Relaxed structures: AgCuAl

The amount of Cd in AgCuAl was varied, by putting it in place of one Al atom in cells of 27 and 15 atoms. In each cell the atoms and the lattice relaxed.

Cd substituting for Al in AgCuAl (Imm2), 11.1% Cd, relaxed in PBEsol (VASP):
{"group": "Imm2", "cell": {"a": 9.015, "b": 9.757, "c": 8.816}, "sites": [["Ag", "2a", 0, 0, 0.6664], ["Ag", "4c", 0.1612, 0.5, 0.1566], ["Ag", "4d", 0, 0.3092, 0.6718], ["Ag", "8e", 0.1693, 0.1821, 0.1701], ["Al", "4c", 0.1601, 0.5, 0.5138], ["Al", "4d", 0, 0.3279, 0.9765], ["Al", "8e", 0.1668, 0.1594, 0.4797], ["Cd", "2a", 0, 0, 0.9992], ["Cu", "2a", 0, 0, 0.3318], ["Cu", "4c", 0.1596, 0.5, 0.8288], ["Cu", "4d", 0, 0.3429, 0.3545], ["Cu", "8e", 0.1848, 0.1559, 0.8499]]}

Cd substituting for Al in AgCuAl (Imm2), 20% Cd, relaxed in PBEsol (VASP):
15
Lattice="4.6647 1.5841 -4.4172 4.6647 1.5841 4.4172 1.5558 -4.7551 -4.4172" pbc="T T T"
Al 4.687 -1.56 -4.308
Al 7.798 -1.615 -4.325
Cd 4.665 1.584 -4.308
Cu 3.203 -3.1 -3.025
Cu 3.018 -0.071 -3.025
Cu 6.31 -0.077 -3.044
Cu 9.24 0.074 -3.044
Ag 1.577 -1.673 -1.496
Ag 4.643 -1.498 -1.496
Ag 7.849 -1.55 -1.489
Ag 7.701 1.547 -1.489
Ag 4.665 1.584 -1.469
Al 3.087 0.028 0.092
Al 6.198 -0.027 0.109
Cu 4.665 1.584 1.397
